Relaxed structures: CuAsO2

The crystal structure of CuAsO2 at 4 GPa was changed from P3m1 to P21/m or Immm. The composition was held, and the atoms and the lattice relaxed at 4 GPa within each structure's symmetry.

CuAsO2 (P3m1), at 4 GPa, relaxed in PBE (VASP):
{"group": "P3m1", "cell": {"a": 3.605, "c": 4.756}, "sites": [["As", "1c", "2/3", "1/3", 0.9719], ["Cu", "1a", 0, 0, 0.4997], ["O", "1a", 0, 0, 0.9342], ["O", "1c", "2/3", "1/3", 0.3443]]}

CuAsO2 (P21/m), at 4 GPa, relaxed in PBE (VASP):
{"group": "P2_1/m", "cell": {"a": 5.184, "b": 3.077, "c": 6.29, "beta": 96.97}, "sites": [["As", "2e", 0.2385, 0.75, 0.8813], ["Cu", "2e", 0.3076, 0.25, 0.4215], ["O", "2e", 0.1697, 0.25, 0.6851], ["O", "2e", 0.4172, 0.25, 0.149]]}

CuAsO2 (Immm), at 4 GPa, relaxed in PBE (VASP):
{"group": "Immm", "cell": {"a": 3.885, "b": 5.466, "c": 11.031}, "sites": [["As", "4j", 0, 0.5, 0.2772], ["Cu", "4g", 0, 0.267, 0], ["O", "8l", 0, 0.2564, 0.1658]]}
